Computed properties of Ta2W3Al6 (Amm2)

Ta2W3Al6 was derived from Ta5B6 (Cmmm) by replacing B by Al, then replacing 60% of the Ta by W in an ordered pattern.

How was it computed?
Structure relaxed by r2SCAN in the program VASP. Relaxed separately: the machine-learned potential PET-OMAD-S.

Computing times, on virtual CPUs of a shared Intel Xeon server
Method | k-points | One run
r2SCAN (VASP) | 7×12×7 | not given
r2SCAN (GPAW) | 7×12×7 | 12 min on 8 CPUs
MS-PBEl (VASP) | 7×12×7 | not given
revTPSS (VASP) | 7×12×7 | not given
PET-OMAD-S | n/a | under 1 s on 1 CPU
One run is the wall time to compute the 11-atom cell from scratch, at fixed geometry with those k-points, plus any analysis of its bands, orbitals and charges, which differs between methods.

A machine-learned potential finds that this structure, once disturbed, distorts and gains at least 46 meV per atom. The density of states is a broadened average over interpolated bands, and can be 20% or more from the value at the Fermi level itself.

Where are the atoms?
The crystal is orthorhombic (Amm2). Its primitive cell in POSCAR format:
Ta2W3Al6
1.0
4.4163 0 0
0 0 2.7378
2.2082 -14.1939 0
Al W Ta
6 3 2
Direct
0.2739 0 0.4522
0.7265 0 0.5471
0.0897 0.5 0.8207
0.9103 0.5 0.1794
0.457 0.5 0.0859
0.5444 0.5 0.9113
0.0003 0 0.9994
0.6314 0 0.7372
0.8141 0.5 0.3718
0.3677 0 0.2645
0.1848 0.5 0.6305

What is known of its stability?
At 0 K, PET-OMAD-S finds it unstable, with imaginary vibration at the zone centre (down to 64i cm⁻¹).

What does the calculation predict?
Formation energy (eV/atom): r2SCAN gives −0.079, PET-OMAD-S gives −0.038
Volume per atom (Å³): r2SCAN gives 15.60, PET-OMAD-S gives 15.48
Density of states within 0.4 eV of E_F (states/eV per atom): r2SCAN gives 0.44

It has no band gap in r2SCAN, and the states at the Fermi level are mainly W d and Ta d. The force field EAM disagrees on the volume per atom, giving 17.71 Å³.